Relaxed structures: NbNO

Films of NbNO with (010) faces were cut to different thicknesses. Each has the bulk's composition, and bare surfaces. The in-plane lattice was held at the bulk's, and all atoms relaxed.

The (010) surface of NbNO (P21/c), 5.0 Å film, relaxed in PBEsol (VASP):
12
Lattice="5.1679 -0.0002 0 -0.856 4.8775 0 0 0 17.5286" pbc="T T F"
Nb 3.367 1.547 6.792
O 1.697 0.446 6.908
N -0.396 2.672 7.42
N 2.259 2.752 7.657
O 4.238 0.258 7.915
Nb 0.824 1.419 8.355
Nb 3.488 3.458 9.174
O 0.074 4.62 9.613
N 2.052 2.125 9.871
N 4.708 2.205 10.108
O 2.615 4.431 10.62
Nb 0.945 3.33 10.737

The (010) surface of NbNO (P21/c), 7.5 Å film, relaxed in PBEsol (VASP):
18
Lattice="5.1679 -0.0002 0 -0.856 4.8775 0 0 0 20.0373" pbc="T T F"
Nb 3.363 1.502 6.78
O 1.745 0.408 6.984
N -0.41 2.644 7.445
N 2.233 2.737 7.625
O 4.296 0.245 7.869
Nb 0.865 1.44 8.447
Nb 3.504 3.429 9.064
O 0.053 4.568 9.597
N 2.13 2.119 9.979
N 4.714 2.119 10.058
O 2.637 4.568 10.441
Nb 0.92 3.429 10.973
Nb 3.449 1.44 11.59
O 1.712 0.245 12.168
N -0.351 2.737 12.412
N 2.174 2.644 12.592
O 4.329 0.408 13.053
Nb 0.779 1.502 13.257

The (010) surface of NbNO (P21/c), 10.0 Å film, relaxed in PBEsol (VASP):
24
Lattice="5.1679 -0.0002 0 -0.856 4.8775 0 0 0 22.5461" pbc="T T F"
Nb 3.353 1.504 6.778
O 1.744 0.398 7.005
N -0.421 2.641 7.446
N 2.219 2.739 7.616
O 4.293 0.246 7.863
Nb 0.856 1.44 8.45
Nb 3.476 3.436 9.06
O 0.014 4.569 9.615
N 2.099 2.138 9.987
N 4.697 2.125 10.056
O 2.59 4.576 10.407
Nb 0.866 3.438 11.021
Nb 3.446 1.44 11.526
O 1.722 0.302 12.14
N -0.385 2.752 12.49
N 2.213 2.739 12.559
O 4.298 0.308 12.931
Nb 0.836 1.442 13.486
Nb 3.456 3.437 14.096
O 0.019 4.631 14.683
N 2.093 2.139 14.93
N 4.733 2.236 15.1
O 2.568 4.479 15.541
Nb 0.959 3.373 15.768
